Fe3Si3P (Pnma)

The starting structure is that of Rh3Si4 (Pnma), with Rh replaced by Fe, and the Si on one of its sites replaced by P.

Method
VASP relaxed the atoms and the lattice in PBE, with PBE PAW potentials (Si, P, Fe_pv), a 520 eV cutoff, Gaussian smearing of 0.1 eV and 2×8×5 k-points along the computed cell's own vectors. The spins are collinear and spin–orbit coupling is left out, so no moment has an orbital part. An atom's moment is the part within a sphere round it, so the atoms' moments needn't add up to the cell's. In a test, such moments on V to Ni lay typically 0.2 to 0.4 μB from measured ordered moments. In a test, a search of spin orders like the one below ended with antiparallel spins for three in four known antiferromagnets, and with parallel ones for seven in eight ferromagnets.

Computing times, on virtual CPUs of a shared server
Method | k-points | Work | Runs | Total CPU time
PBE (VASP) | 2×8×5 | 1 cell of 28 atoms, relaxed | 7 | 11 h
A total includes any relaxation, mostly from another method's geometry, and further runs for band edges, spin states, other properties or references, whose cells and meshes can differ.

The PBE formation energy is against the pure elements, each relaxed by the same method, and has no fitted corrections. In a test on known compounds, such values lay typically 0.05 eV per atom from measured enthalpies, and over 0.18 in one case of ten. It doesn't show whether the crystal is stable against other compounds.

Results
Net spin moment of the 28-atom cell: PBE gives 6.90 μB
Formation energy: PBE gives −0.414 eV/atom
Volume: PBE gives 12.14 Å³ per atom

In PBE the state given has parallel spins, and no gap or one of under 0.1 eV. Its spins started with sizes of 3 μB on Fe. The crystal was first relaxed from a start with parallel spins, and two other patterns of signs were then tried at that geometry. The first state is the one given. The nearest other had antiparallel spins that don't cancel, with a net moment of 5.00 μB for this cell, and lay within 1 meV per atom of Fe of it, above or below. So small a difference leaves the true order open. The relaxation kept the symmetry of the atoms and their starting spins. Any distortions of under 0.02 Å were then averaged out.

Structure
The crystal is orthorhombic, Pnma (No. 62), with a = 18.022 Å, b = 3.348 Å, c = 5.634 Å. These and the sites are of the conventional cell, and the computed one has 28 atoms.

Element | Site | Position | Spin moment in PBE (μB)
Si | 4c | 0.1437, 1/4, 0.3868 | −0.02
Si | 4c | 0.2344, 3/4, 0.2312 | −0.02
Si | 4c | 0.0501, 3/4, 0.4879 | −0.01
P | 4c | 0.4114, 1/4, 0.4272 | −0.02
Fe | 4c | 0.0314, 1/4, 0.1792 | 0.52
Fe | 4c | 0.1722, 1/4, 0.0030 | 0.82
Fe | 4c | 0.3248, 1/4, 0.1334 | 0.52